Crystal record: Rb2Hg3Ti2S8 (P-1)

Rb2Hg3Ti2S8 was built from Cs2Hg3Sn2S8 (P-1) by replacing Cs by Rb, then replacing Sn by Ti.

How was it computed?
The geometry is from r2SCAN (our DFT code, 500 eV cutoff) under symmetry constraints. Single-point runs followed with the hybrid DSH (our DFT code). Values from PBEsol (our DFT code) follow a separate relaxation.

Computing times, on virtual CPUs of a shared AMD EPYC server
Method | k-points | One run
r2SCAN (our DFT code) | 4×4×3 | 2 min on 1 CPU
r2SCAN (VASP) | 4×4×3 | not given
PBEsol (our DFT code) | 4×4×3 | 78 s on 1 CPU
MS0 (VASP) | 4×4×3 | not given
DSH (our DFT code) | 2×2×2 | 1.9 min on 1 CPU
One run is the wall time to compute the 15-atom cell from scratch, at fixed geometry with those k-points, plus any analysis of its bands, orbitals and charges, which differs between methods. One run of DSH (our DFT code) leaves out the run for its permittivity.

Spin-orbit coupling is left out of the properties listed below, though the crystal holds Hg. The formation energy's elemental references include the S8 molecule. DSH is the doubly screened hybrid on PBE, with full exact exchange at short range, a share 1/ε∞ at long range, and a range that follows from the valence electrons' density. By the cell's electronic permittivity in r2SCAN, 1/ε∞ is 19.5%.

What does the calculation predict?
Band gap (eV): r2SCAN gives 2.08, DSH gives 3.64, PBEsol gives 1.74
Formation energy (eV/atom): r2SCAN gives −1.025, PBEsol gives −0.870
Volume per atom (Å³): r2SCAN gives 27.91, PBEsol gives 26.32
Bulk modulus (GPa): PBEsol gives 18

In r2SCAN the gap is indirect; the valence edge is mainly S p; the conduction edge is mainly Ti d. The hybrid HSE06 in our DFT code has no result, as it relaxes the crystal to another structure.

What is known of its stability?
At 0 K, PBEsol finds a vibration that is very soft or unstable.

Where are the atoms?
The crystal is triclinic (P-1). Its primitive cell in POSCAR format:
Rb2Hg3Ti2S8
1.0
6.5521 -0.163 -0.0816
-2.6248 7.5206 0.1041
-0.4593 -3.0372 8.5479
S Ti Rb Hg
8 2 2 3
Direct
0.9748 0.6997 0.0065
0.0252 0.3003 0.9935
0.1466 0.6376 0.3711
0.8534 0.3624 0.6289
0.2204 0.1284 0.3749
0.7796 0.8716 0.6251
0.4426 0.1232 0.8437
0.5574 0.8768 0.1563
0.2237 0.8454 0.2351
0.7763 0.1546 0.7649
0.4191 0.5265 0.7589
0.5809 0.4735 0.2411
0 0 0
0.2153 0.9168 0.5957
0.7847 0.0832 0.4043